Computed properties of LiBiBa6N2 (P-6m2)

LiBiBa6N2 was modelled from LiBa3N (P63/mmc) by replacing 50% of the Li by Bi in an ordered pattern.

Method
We optimised the atoms and lattice with plane-wave PBEsol in Quantum ESPRESSO, keeping the symmetry. For comparison we relaxed it with the machine-learned potential SevenNet-0 and r2SCAN (VASP).

Computing times, on virtual CPUs of a shared server
Method | k-points | One run
PBEsol (Quantum ESPRESSO) | 5×5×5 | 2.5 min on 8 CPUs
r2SCAN (VASP) | 5×5×5 | not given
HSE06 (VASP) | 3×3×3 | not given
SevenNet-0 | n/a | under 1 s on 1 CPU
One run is the wall time to compute the 10-atom cell from scratch, at fixed geometry with those k-points, plus any analysis of its bands, orbitals and charges, which differs between methods.

The density of states is a broadened average over interpolated bands, and can be 20% or more from the value at the Fermi level itself. The orbitals' densities at the program's own Fermi level add up to more than the PBEsol density of states. Two such values in three are over 10% too low, and some by half.

Structure
The crystal is hexagonal (P-6m2). Its primitive cell in POSCAR format:
LiBiBa6N2
1.0
7.7722 0 0
-3.8861 6.7309 0
0 0 6.6858
Bi Li N Ba
1 1 2 6
Direct
0.6667 0.3333 0.75
0.3333 0.6667 0.25
0 0 0.5021
0 0 0.9979
0.3119 0.156 0.25
0.844 0.6881 0.25
0.6916 0.8458 0.75
0.844 0.156 0.25
0.1542 0.8458 0.75
0.1542 0.3084 0.75

Properties
Formation energy (eV/atom): PBEsol gives −0.563, SevenNet-0 gives −0.599
Volume per atom (Å³): PBEsol gives 34.98, SevenNet-0 gives 38.03, r2SCAN gives 36.60
Density of states within 0.4 eV of E_F (states/eV per atom): PBEsol gives 0.61, r2SCAN gives 0.57

It has no band gap in PBEsol, and the states at the Fermi level are mainly Ba d and Ba p.

Stability
At 0 K, local-orbital AM05 in the program SIESTA finds almost no stiffness against one strain. Its PBEsol energy of mixing from LiBa3N and BiBa3N in the P63/mmc structure is +42 meV/atom.